Hf3TiMo2C4N2 (C2)

This crystal was built from Hf2NbC2N (Imm2; itself made from HfC by substitution) by replacing Nb by Mo, then replacing 25% of the Hf by Ti in an ordered pattern.

How was it computed?
The geometry is from r2SCAN (our DFT code, 500 eV cutoff) under symmetry constraints. Values from the hybrid HSE06 (our DFT code) and PBEsol (our DFT code) follow a separate relaxation.

Computing times, on virtual CPUs of a shared AMD EPYC server
Method | k-points | One run
r2SCAN (our DFT code) | 7×7×7 | 3.3 min on 1 CPU
r2SCAN (VASP) | 7×7×7 | not given
PBEsol (our DFT code) | 7×7×7 | 2.3 min on 1 CPU
r2SCAN+SOC (our DFT code) | 7×7×7 | 4 min on 2 CPUs
TM (VASP) | 7×7×7 | not given
HSE06 (our DFT code) | 7×7×7 | 3 min on 8 CPUs
One run is the wall time to compute the 12-atom cell from scratch, at fixed geometry with those k-points, plus any analysis of its bands, orbitals and charges, which differs between methods.

The formation energy's elemental references include diamond-cubic C. HSE06 tends to make a metal's bands too wide and its moments too large, so a GGA is often nearer to measurement. The density of states is a broadened average over interpolated bands, and can be 20% or more from the value at the Fermi level itself.

What does the calculation predict?
Formation energy (eV/atom): r2SCAN gives −0.996, HSE06 gives −0.900, PBEsol gives −0.936
Volume per atom (Å³): r2SCAN gives 11.20, HSE06 gives 11.06, PBEsol gives 10.96
Density of states within 0.4 eV of E_F (states/eV per atom): r2SCAN gives 0.34, HSE06 gives 0.26, PBEsol gives 0.36

It has no band gap in r2SCAN. It has none in HSE06 either.

What is known of its stability?
At 0 K, PBEsol finds it unstable, with imaginary vibration at the zone centre (down to 205i cm⁻¹).

Where are the atoms?
{"space_group": "C2 (No. 5)", "abc_angstrom": [5.422, 9.634, 5.421], "angles": [90, 108.41, 90], "sites": [["C", "4c", 0.2448, 0.5028, 0.2459], ["C", "4c", 0.2564, 0.1651, 0.2469], ["N", "4c", 0.2463, 0.8275, 0.246], ["Mo", "2a", 0, 0.0114, 0], ["Mo", "2b", 0, 0.516, 0.5], ["Ti", "2a", 0, 0.6541, 0], ["Hf", "2b", 0, 0.1658, 0.5], ["Hf", "2b", 0, 0.8325, 0.5], ["Hf", "2a", 0, 0.3293, 0]]}